Relaxed structures: InAlN2

A uniaxial stress strained InAlN2 along [0001]. Positive strain is tensile. The atoms and the rest of the lattice relaxed, so that the only stress is the imposed one.

InAlN2 (P3m1), -0.75% uniaxial strain along [0001], relaxed in PBEsol (Quantum ESPRESSO):
{"group": "P3m1", "cell": {"a": 3.311, "c": 5.401}, "sites": [["Al", "1a", 0, 0, 0.9991], ["In", "1c", "2/3", "1/3", 0.4987], ["N", "1a", 0, 0, 0.6543], ["N", "1c", "2/3", "1/3", 0.0979]]}

InAlN2 (P3m1), +0.75% uniaxial strain along [0001], relaxed in PBEsol (Quantum ESPRESSO):
{"group": "P3m1", "cell": {"a": 3.298, "c": 5.483}, "sites": [["Al", "1a", 0, 0, 0.9977], ["In", "1c", "2/3", "1/3", 0.4969], ["N", "1a", 0, 0, 0.6561], ["N", "1c", "2/3", "1/3", 0.0993]]}
